Computed properties of YBi2FeO6 (R3)

This crystal was modelled from LaBi2FeO6 (R3; itself made from BiFeO3 by substitution) by replacing La by Y.

How was it computed?
VASP relaxed the cell in PBE, with PBE PAW potentials (O, Fe, Y_sv, Bi_d), a 520 eV cutoff, Gaussian smearing of 0.02 eV. That geometry also served for the hybrid PBE0 (VASP). A copy was also relaxed with the machine-learned potential PET-OMat-S.

Computing times, on virtual CPUs of a shared server
Method | k-points | One run
PBE (VASP) | 5×5×5 | 4.7 min on 4 CPUs
rSCAN (VASP) | 5×5×5 | 13 min on 2 CPUs
PBE0 (VASP) | 3×3×3 | 15 min on 12 CPUs
PET-OMat-S | n/a | under 1 s on 1 CPU
One run is the wall time to compute the 10-atom cell from scratch, at fixed geometry with those k-points, plus any analysis of its bands, orbitals and charges, which differs between methods.

The PBE0 k-mesh misses a band edge, which was reached by a step of 0.32 eV along the PBE bands. Spin-orbit coupling is left out of the properties listed below, though the crystal holds Bi. The spins were started parallel, and another order may lie lower.

Where are the atoms?
data_YBi2FeO6
_symmetry_space_group_name_H-M 'R3'
_symmetry_Int_Tables_number 146
_cell_length_a 5.846
_cell_length_b 5.846
_cell_length_c 14.795
_cell_angle_alpha 90
_cell_angle_beta 90
_cell_angle_gamma 120
loop_
_atom_site_label
_atom_site_fract_x
_atom_site_fract_y
_atom_site_fract_z
O1 0.3418 0.2553 0.22
O2 0.0423 0.4192 0.0485
Fe1 0 0 0.2767
Y1 0 0 0.7775
Bi1 0 0 0.491
Bi2 0 0 0.9955

What is known of its stability?
At 0 K, PET-OMat-S finds no imaginary vibration in a supercell of 80 atoms.

What does the calculation predict?
Property | Method and value
Band gap (eV) | PBE gives 1.07, PBE0 gives 3.94
Formation energy (eV/atom) | PBE gives −1.758
Spin moment per atom (μB) | PBE gives 0.50, PBE0 gives 0.50
Volume per atom (Å³) | PBE gives 14.60, PET-OMat-S gives 14.48

In PBE the valence edge is mainly O p and Fe d; the conduction edge is mainly Fe d. In Quantum ESPRESSO, PBE gives a band gap of 1.30 eV.